Relaxed structures: HfFe5

In HfFe5, a fraction x of the Fe atoms was replaced by Ni. Every composition used one cell of 6 atoms with 5 of these sites, and the atoms and the lattice relaxed.

HfFe5 (F-43m), spin-polarized, relaxed in r2SCAN:
{"group": "F-43m", "cell": {"a": 6.838}, "sites": [["Fe", "4c", 0.25, 0.25, 0.25], ["Fe", "16e", 0.1246, 0.1246, 0.6246], ["Hf", "4a", 0, 0, 0]]}

HfFe5 (F-43m), spin-polarized, relaxed in HSE06:
{"group": "F-43m", "cell": {"a": 6.929}, "sites": [["Fe", "4c", 0.25, 0.25, 0.25], ["Fe", "16e", 0.1245, 0.1245, 0.6245], ["Hf", "4a", 0, 0, 0]]}

HfFe5 (F-43m), spin-polarized, relaxed in HSE12s:
{"group": "F-43m", "cell": {"a": 7.029}, "sites": [["Fe", "4d", 0.25, 0.25, 0.75], ["Fe", "16e", 0.1245, 0.1245, 0.3755], ["Hf", "4a", 0, 0, 0]]}

HfFe4Ni (F-43m), spin-polarized, relaxed in PBEsol:
{"group": "F-43m", "cell": {"a": 6.654}, "sites": [["Fe", "16e", 0.1246, 0.1246, 0.6246], ["Hf", "4a", 0, 0, 0], ["Ni", "4c", 0.25, 0.25, 0.25]]}

HfFe4Ni (F-43m), spin-polarized, relaxed in HSE06:
{"group": "F-43m", "cell": {"a": 6.917}, "sites": [["Fe", "16e", 0.1242, 0.1242, 0.3758], ["Hf", "4a", 0, 0, 0], ["Ni", "4d", 0.25, 0.25, 0.75]]}

HfFe2Ni3 (Imm2), spin-polarized, relaxed in PBEsol:
{"group": "Imm2", "cell": {"a": 4.598, "b": 4.768, "c": 6.696}, "sites": [["Fe", "4c", 0.2468, 0, 0.6227], ["Hf", "2a", 0, 0, 0.0039], ["Ni", "2b", 0, 0.5, 0.7532], ["Ni", "4d", 0, 0.2475, 0.3738]]}

HfFe2Ni3 (Imm2), spin-polarized, relaxed in HSE06:
{"group": "Imm2", "cell": {"a": 4.755, "b": 4.974, "c": 6.725}, "sites": [["Fe", "4c", 0.2457, 0, 0.3812], ["Hf", "2a", 0, 0, 0.9907], ["Ni", "2b", 0, 0.5, 0.2356], ["Ni", "4d", 0, 0.2511, 0.6306]]}

HfFeNi4 (R3m), spin-polarized, relaxed in PBEsol:
{"group": "R3m", "cell": {"a": 4.731, "c": 11.274}, "sites": [["Fe", "3a", 0, 0, 0.3768], ["Hf", "3a", 0, 0, 0.9974], ["Ni", "3a", 0, 0, 0.7487], ["Ni", "9b", 0.1676, 0.3353, 0.209]]}

HfFeNi4 (R3m), spin-polarized, relaxed in HSE06:
{"group": "R3m", "cell": {"a": 4.861, "c": 11.274}, "sites": [["Fe", "3a", 0, 0, 0.3788], ["Hf", "3a", 0, 0, 0.9961], ["Ni", "3a", 0, 0, 0.7425], ["Ni", "9b", 0.1686, 0.3372, 0.2108]]}

HfNi5 (F-43m), spin-polarized, relaxed in r2SCAN:
{"group": "F-43m", "cell": {"a": 6.619}, "sites": [["Hf", "4a", 0, 0, 0], ["Ni", "4d", 0.25, 0.25, 0.75], ["Ni", "16e", 0.1237, 0.1237, 0.3763]]}

HfNi5 (F-43m), spin-polarized, relaxed in PBEsol:
{"group": "F-43m", "cell": {"a": 6.587}, "sites": [["Hf", "4a", 0, 0, 0], ["Ni", "4d", 0.25, 0.25, 0.75], ["Ni", "16e", 0.124, 0.124, 0.376]]}

HfNi5 (F-43m), spin-polarized, relaxed in HSE06:
{"group": "F-43m", "cell": {"a": 6.667}, "sites": [["Hf", "4a", 0, 0, 0], ["Ni", "4d", 0.25, 0.25, 0.75], ["Ni", "16e", 0.1228, 0.1228, 0.3772]]}

HfNi5 (F-43m), spin-polarized, relaxed in HSE12s (doubtful):
{"group": "F-43m", "cell": {"a": 6.728}, "sites": [["Hf", "4a", 0, 0, 0], ["Ni", "4c", 0.25, 0.25, 0.25], ["Ni", "16e", 0.1231, 0.1231, 0.6231]]}
